Relaxed structures: WMoIrAg

The outermost plane of Mo on both faces of a (001) film of WMoIrAg was replaced by Nb, Ru or Ta. The film has 8 atoms in its cell. They relaxed, at the in-plane lattice that an earlier step gave it.

A (001) film of WMoIrAg, about 10 Å thick (on the ordered crystal's own axes), relaxed in PBEsol:
8
Lattice="4.4641 0 0 0 2.7497 0 0 0 21.2498" pbc="T T F"
Mo 3.348 0 6.723
Ag 1.116 1.375 7.282
Ir 3.348 1.375 8.995
W 1.116 0 9.833
W 3.348 0 11.417
Ir 1.116 1.375 12.255
Ag 3.348 1.375 13.968
Mo 1.116 0 14.527

A (001) film of WMoIrAg, about 10 Å thick (on the ordered crystal's own axes), relaxed in r2SCAN:
8
Lattice="4.4641 0 0 0 2.7497 0 0 0 21.2498" pbc="T T F"
Mo 3.348 0 6.684
Ag 1.116 1.375 7.245
Ir 3.348 1.375 8.973
W 1.116 0 9.835
W 3.348 0 11.415
Ir 1.116 1.375 12.277
Ag 3.348 1.375 14.005
Mo 1.116 0 14.566

A (001) film of WMoIrAg, about 10 Å thick (on the ordered crystal's own axes), with Nb for the outermost Mo, relaxed in PBEsol:
8
Lattice="4.4641 0 0 0 2.7497 0 0 0 20.8045" pbc="T T F"
Nb 3.348 0 6.408
Ag 1.116 1.375 7.107
Ir 3.348 1.375 8.783
W 1.116 0 9.617
W 3.348 0 11.187
Ir 1.116 1.375 12.022
Ag 3.348 1.375 13.698
Nb 1.116 0 14.397

A (001) film of WMoIrAg, about 10 Å thick (on the ordered crystal's own axes), with Nb for the outermost Mo, relaxed in r2SCAN:
8
Lattice="4.4641 0 0 0 2.7497 0 0 0 20.8045" pbc="T T F"
Nb 3.348 0 6.366
Ag 1.116 1.375 7.077
Ir 3.348 1.375 8.762
W 1.116 0 9.619
W 3.348 0 11.185
Ir 1.116 1.375 12.043
Ag 3.348 1.375 13.728
Nb 1.116 0 14.438

A (001) film of WMoIrAg, about 10 Å thick (on the ordered crystal's own axes), with Ru for the outermost Mo, relaxed in PBEsol:
8
Lattice="4.4641 0 0 0 2.7497 0 0 0 20.8045" pbc="T T F"
Ru 3.348 0 6.639
Ag 1.116 1.375 6.94
Ir 3.348 1.375 8.811
W 1.116 0 9.592
W 3.348 0 11.213
Ir 1.116 1.375 11.994
Ag 3.348 1.375 13.864
Ru 1.116 0 14.165

A (001) film of WMoIrAg, about 10 Å thick (on the ordered crystal's own axes), with Ru for the outermost Mo, relaxed in r2SCAN:
8
Lattice="4.4641 0 0 0 2.7497 0 0 0 20.8045" pbc="T T F"
Ru 3.348 0 6.624
Ag 1.116 1.375 6.837
Ir 3.348 1.375 8.792
W 1.116 0 9.588
W 3.348 0 11.217
Ir 1.116 1.375 12.012
Ag 3.348 1.375 13.967
Ru 1.116 0 14.181

A (001) film of WMoIrAg, about 10 Å thick (on the ordered crystal's own axes), with Ta for the outermost Mo, relaxed in PBEsol:
8
Lattice="4.4641 0 0 0 2.7497 0 0 0 20.8045" pbc="T T F"
Ta 3.348 0 6.423
Ag 1.116 1.375 7.087
Ir 3.348 1.375 8.78
W 1.116 0 9.621
W 3.348 0 11.184
Ir 1.116 1.375 12.025
Ag 3.348 1.375 13.718
Ta 1.116 0 14.382

A (001) film of WMoIrAg, about 10 Å thick (on the ordered crystal's own axes), with Ta for the outermost Mo, relaxed in r2SCAN:
8
Lattice="4.4641 0 0 0 2.7497 0 0 0 20.8045" pbc="T T F"
Ta 3.348 0 6.387
Ag 1.116 1.375 7.056
Ir 3.348 1.375 8.757
W 1.116 0 9.623
W 3.348 0 11.181
Ir 1.116 1.375 12.048
Ag 3.348 1.375 13.748
Ta 1.116 0 14.418
